Relaxed structures: LiBiCl4

Sheets with different numbers of (100) layers were taken from layered LiBiCl4, stacked as in the bulk. Indices refer to the conventional cell of the ordered crystal (C2/m). On the hexagonal axes of the simpler crystal in which Li and Bi aren't told apart, (100) is of the type {0001}. Each sheet stands free in vacuum, and its atoms and in-plane lattice relaxed.

LiBiCl4 (C2/m), relaxed in PBE+D3(BJ) (VASP):
{"group": "C2/m", "cell": {"a": 11.957, "b": 3.926, "c": 6.639, "beta": 99.67}, "sites": [["Bi", "2d", 0, 0.5, 0.5], ["Cl", "4i", 0.1165, 0.5, 0.8815], ["Cl", "4i", 0.1306, 0, 0.3628], ["Li", "2a", 0, 0, 0]]}

A sheet of LiBiCl4 (C2/m), 1 layer, relaxed in PBE+D3(BJ) (VASP):
6
Lattice="6.6375 0 0 0 3.9157 0 0 0 16.0771" pbc="T T F"
Cl 2.163 0 6.474
Cl 5.617 1.958 6.659
Li 0 0 8.039
Bi 3.319 1.958 8.039
Cl 1.021 1.958 9.418
Cl 4.475 0 9.603

A sheet of LiBiCl4 (C2/m), 2 layers, relaxed in PBE+D3(BJ) (VASP):
12
Lattice="6.6356 0 0 0 3.9201 0 0 0 21.951" pbc="T T F"
Cl 2.153 0 6.444
Cl 5.612 1.96 6.631
Li 6.635 0 8.036
Bi 3.314 1.96 8
Cl 1.018 1.96 9.389
Cl 4.481 0 9.552
Cl 3.165 1.96 12.399
Cl 6.628 0 12.562
Li 1.012 1.96 13.915
Bi 4.332 0 13.951
Cl 2.034 0 15.32
Cl 5.494 1.96 15.507
